Relaxed structures: Ru3Cu3Al2

In Ru3Cu3Al2, every Ru atom was replaced by Co or Ag. Each began in the structure of Ru3Cu3Al2, and the atoms and the lattice relaxed within its symmetry.

Co3Cu3Al2 (R-3m), spin-polarized, relaxed in PBE (Quantum ESPRESSO):
{"group": "R-3m", "cell": {"a": 4.051, "c": 20.142}, "sites": [["Al", "6c", 0, 0, 0.2476], ["Co", "3b", 0, 0, 0.5], ["Co", "6c", 0, 0, 0.1274], ["Cu", "3a", 0, 0, 0], ["Cu", "6c", 0, 0, 0.3757]]}

Co3Cu3Al2 (R-3m), held on the lattice of Ru3Cu3Al2, spin-polarized, relaxed in PBE (Quantum ESPRESSO):
{"group": "R-3m", "cell": {"a": 4.25, "c": 20.652}, "sites": [["Al", "6c", 0, 0, 0.2471], ["Co", "3b", 0, 0, 0.5], ["Co", "6c", 0, 0, 0.1279], ["Cu", "3a", 0, 0, 0], ["Cu", "6c", 0, 0, 0.3757]]}
